Trigonal BaIrPbO6 from first principles

BaIrPbO6 was derived from BaIrGeO6 (P312) by replacing Ge by Pb.

Method
We optimised the atoms and lattice with plane-wave r2SCAN in VASP, keeping the symmetry. For comparison we relaxed it with PBEsol (VASP) and the machine-learned potential SevenNet-l3i5.

Computing times, on virtual CPUs of a shared Intel Xeon server
Method | k-points | One run
r2SCAN (VASP) | 7×7×6 | not given
r2SCAN (GPAW) | 7×7×6 | 4.7 min on 8 CPUs
PBEsol (VASP) | 7×7×6 | not given
revTPSS (VASP) | 7×7×6 | not given
TM (VASP) | 7×7×6 | not given
HSE06 (VASP) | 6×6×6 | not given
SevenNet-l3i5 | n/a | under 1 s on 1 CPU
One run is the wall time to compute the 9-atom cell from scratch, at fixed geometry with those k-points, plus any analysis of its bands, orbitals and charges, which differs between methods. HSE06 (VASP) takes its exact exchange from every second k-point along each axis.

r2SCAN tends to overstate a metal's moments. r2SCAN often misses the gap of magnetic compounds like this one. The density of states is a broadened average over interpolated bands, and can be 20% or more from the value at the Fermi level itself. The spins were started parallel, and another order may lie lower.

Properties
Property | Method and value
Formation energy (eV/atom) | r2SCAN gives −1.405, SevenNet-l3i5 gives −1.281
Spin moment per atom (μB) | r2SCAN gives 0.33, PBEsol gives 0.10
Volume per atom (Å³) | r2SCAN gives 16.62, SevenNet-l3i5 gives 17.04
Bulk modulus (GPa) | SevenNet-l3i5 gives 69
Density of states at E_F (states/eV per atom) | r2SCAN gives 0.21, PBEsol gives 0.65

It has no band gap in r2SCAN, and the states at the Fermi level are mainly O p and Ir d. LDA in the program GPAW disagrees on the density of states at E_F, giving 0.88 states/eV per atom.

Stability
At 0 K, SevenNet-l3i5 finds no imaginary vibration in a supercell of 72 atoms.

Structure
The crystal is trigonal (P312). Its primitive cell in fractional coordinates:
a, b, c = 5.531, 5.531, 5.645 Å; α, β, γ = 90°, 90°, 120°
O 0.9658 0.3614 0.6992
O 0.6386 0.6044 0.6992
O 0.3956 0.0342 0.6992
O 0.6386 0.0342 0.3008
O 0.3956 0.3614 0.3008
O 0.9658 0.6044 0.3008
Pb 0.3333 0.6667 0.5
Ba 0 0 0
Ir 0.6667 0.3333 0.5